Relaxed structures: MnPdNiGa

Films of MnPdNiGa with (100) faces were cut to different thicknesses. Each has the bulk's composition, and bare surfaces. The in-plane lattice was held at the bulk's, and all atoms relaxed.

MnPdNiGa (I-4m2), spin-polarized, relaxed in r2SCAN+rVV10:
{"group": "I-4m2", "cell": {"a": 3.9, "c": 6.924}, "sites": [["Ga", "2b", 0, 0, 0.5], ["Mn", "2a", 0, 0, 0], ["Ni", "2d", 0, 0.5, 0.75], ["Pd", "2c", 0, 0.5, 0.25]]}

The (100) surface of MnPdNiGa (I-4m2), 3.8 Å film, spin-polarized, relaxed in r2SCAN:
8
Lattice="3.9238 0 0 0 6.9253 0 0 0 14.9074" pbc="T T F"
Pd 0 1.481 6.334
Mn 1.962 3.717 6.284
Ga 1.962 6.73 6.558
Ni 0 5.385 6.908
Ni 1.962 1.923 8
Ga 0 3.267 8.35
Mn 0 0.254 8.623
Pd 1.962 4.944 8.573

The (100) surface of MnPdNiGa (I-4m2), 3.8 Å film, spin-polarized, relaxed in PBEsol:
8
Lattice="3.8152 0 0 0 7.0783 0 0 0 14.9074" pbc="T T F"
Pd 0 1.582 6.331
Mn 1.908 3.758 6.378
Ga 1.908 6.901 6.555
Ni 0 5.455 6.882
Ni 1.908 1.916 8.026
Ga 0 3.361 8.352
Mn 0 0.219 8.529
Pd 1.908 5.121 8.576

The (100) surface of MnPdNiGa (I-4m2), 3.8 Å film, spin-polarized, relaxed in r2SCAN+rVV10:
8
Lattice="3.8999 0 0 0 6.9241 0 0 0 14.9074" pbc="T T F"
Pd 0 1.488 6.336
Mn 1.95 3.711 6.286
Ga 1.95 6.731 6.552
Ni 0 5.381 6.904
Ni 1.95 1.919 8.004
Ga 0 3.269 8.355
Mn 0 0.249 8.622
Pd 1.95 4.95 8.572

The (100) surface of MnPdNiGa (I-4m2), 5.7 Å film, spin-polarized, relaxed in r2SCAN:
12
Lattice="3.9238 0 0 0 6.9253 0 0 0 16.8149" pbc="T T F"
Mn 1.962 3.512 6.325
Ga 1.962 6.846 6.386
Pd 0 1.636 6.47
Ni 0 5.333 6.616
Mn 0 0.03 8.407
Ni 1.962 1.81 8.407
Ga 0 3.41 8.407
Pd 1.962 5.113 8.407
Ni 0 5.333 10.199
Pd 0 1.636 10.345
Ga 1.962 6.846 10.429
Mn 1.962 3.512 10.49

The (100) surface of MnPdNiGa (I-4m2), 5.7 Å film, spin-polarized, relaxed in PBEsol:
12
Lattice="3.8152 0 0 0 7.0783 0 0 0 16.8149" pbc="T T F"
Mn 1.908 3.591 6.385
Pd 0 1.701 6.519
Ga 1.908 7.026 6.474
Ni 0 5.415 6.657
Mn 0 0.014 8.407
Ni 1.908 1.813 8.407
Ga 0 3.48 8.407
Pd 1.908 5.236 8.407
Ni 0 5.415 10.157
Pd 0 1.701 10.296
Ga 1.908 7.026 10.341
Mn 1.908 3.591 10.429

The (100) surface of MnPdNiGa (I-4m2), 5.7 Å film, spin-polarized, relaxed in r2SCAN+rVV10:
12
Lattice="3.8999 0 0 0 6.9241 0 0 0 16.8149" pbc="T T F"
Mn 1.95 3.514 6.325
Ga 1.95 6.846 6.391
Pd 0 1.638 6.477
Ni 0 5.328 6.618
Mn 0 0.028 8.407
Ni 1.95 1.805 8.407
Ga 0 3.409 8.407
Pd 1.95 5.113 8.407
Ni 0 5.328 10.197
Pd 0 1.638 10.338
Ga 1.95 6.846 10.424
Mn 1.95 3.514 10.49

The (100) surface of MnPdNiGa (I-4m2), 7.6 Å film, spin-polarized, relaxed in r2SCAN:
16
Lattice="3.9238 0 0 0 6.9253 0 0 0 18.7223" pbc="T T F"
Mn 1.962 3.543 6.316
Ga 1.962 6.827 6.318
Pd 0 1.574 6.42
Ni 0 5.354 6.579
Ni 1.962 1.764 8.322
Ga 0 3.439 8.258
Mn 0 0.003 8.422
Pd 1.962 5.198 8.437
Pd 0 1.735 10.285
Mn 1.962 3.466 10.3
Ni 0 5.226 10.4
Ga 1.962 6.902 10.465
Ni 1.962 1.892 12.144
Pd 1.962 5.037 12.302
Mn 0 0.08 12.406
Ga 0 3.364 12.404

The (100) surface of MnPdNiGa (I-4m2), 7.6 Å film, spin-polarized, relaxed in PBEsol:
16
Lattice="3.8152 0 0 0 7.0783 0 0 0 18.7223" pbc="T T F"
Mn 1.908 3.625 6.404
Ga 1.908 6.996 6.438
Pd 0 1.671 6.479
Ni 0 5.409 6.654
Ni 1.908 1.813 8.348
Ga 0 3.513 8.335
Mn 0 0 8.4
Pd 1.908 5.288 8.473
Pd 0 1.749 10.249
Mn 1.908 3.539 10.322
Ni 0 5.352 10.374
Ga 1.908 7.052 10.387
Ni 1.908 1.869 12.068
Pd 1.908 5.21 12.244
Mn 0 0.086 12.318
Ga 0 3.457 12.284

The (100) surface of MnPdNiGa (I-4m2), 7.6 Å film, spin-polarized, relaxed in r2SCAN+rVV10:
16
Lattice="3.8999 0 0 0 6.9241 0 0 0 18.7223" pbc="T T F"
Mn 1.95 3.542 6.321
Ga 1.95 6.827 6.329
Pd 0 1.581 6.431
Ni 0 5.348 6.587
Ni 1.95 1.761 8.329
Ga 0 3.439 8.268
Mn 0 0.004 8.424
Pd 1.95 5.196 8.441
Pd 0 1.734 10.282
Mn 1.95 3.466 10.299
Ni 0 5.223 10.394
Ga 1.95 6.901 10.454
Ni 1.95 1.886 12.135
Pd 1.95 5.043 12.291
Mn 0 0.079 12.401
Ga 0 3.365 12.393

The (100) surface of MnPdNiGa (I-4m2), 9.5 Å film, spin-polarized, relaxed in r2SCAN:
20
Lattice="3.9238 0 0 0 6.9253 0 0 0 20.6298" pbc="T T F"
Mn 1.962 3.542 6.268
Ga 1.962 6.819 6.305
Pd 0 1.563 6.418
Ni 0 5.373 6.574
Ga 0 3.434 8.224
Ni 1.962 1.786 8.319
Mn 0 0.014 8.432
Pd 1.962 5.153 8.402
Ga 1.962 0.027 10.315
Pd 0 1.805 10.315
Mn 1.962 3.446 10.315
Ni 0 5.145 10.315
Mn 0 0.014 12.198
Pd 1.962 5.153 12.228
Ni 1.962 1.786 12.311
Ga 0 3.434 12.405
Ni 0 5.373 14.055
Pd 0 1.563 14.212
Ga 1.962 6.819 14.325
Mn 1.962 3.542 14.362

The (100) surface of MnPdNiGa (I-4m2), 9.5 Å film, spin-polarized, relaxed in PBEsol:
20
Lattice="3.8152 0 0 0 7.0783 0 0 0 20.6298" pbc="T T F"
Mn 1.908 3.625 6.4
Pd 0 1.673 6.504
Ga 1.908 7.001 6.454
Ni 0 5.419 6.67
Ga 0 3.504 8.332
Mn 0 0.012 8.429
Ni 1.908 1.792 8.377
Pd 1.908 5.281 8.458
Ga 1.908 0.023 10.315
Pd 0 1.791 10.315
Mn 1.908 3.516 10.315
Ni 0 5.301 10.315
Mn 0 0.012 12.201
Pd 1.908 5.281 12.172
Ni 1.908 1.792 12.253
Ga 0 3.504 12.297
Ni 0 5.419 13.96
Pd 0 1.673 14.126
Mn 1.908 3.625 14.23
Ga 1.908 7.001 14.176

The (100) surface of MnPdNiGa (I-4m2), 9.5 Å film, spin-polarized, relaxed in r2SCAN+rVV10:
20
Lattice="3.8999 0 0 0 6.9241 0 0 0 20.6298" pbc="T T F"
Mn 1.95 3.542 6.279
Ga 1.95 6.821 6.321
Pd 0 1.571 6.434
Ni 0 5.367 6.586
Ga 0 3.433 8.239
Ni 1.95 1.781 8.331
Mn 0 0.014 8.436
Pd 1.95 5.153 8.41
Ga 1.95 0.025 10.315
Pd 0 1.8 10.315
Mn 1.95 3.446 10.315
Ni 0 5.147 10.315
Mn 0 0.014 12.193
Pd 1.95 5.153 12.22
Ni 1.95 1.781 12.299
Ga 0 3.433 12.39
Ni 0 5.367 14.044
Pd 0 1.571 14.196
Ga 1.95 6.821 14.309
Mn 1.95 3.542 14.351
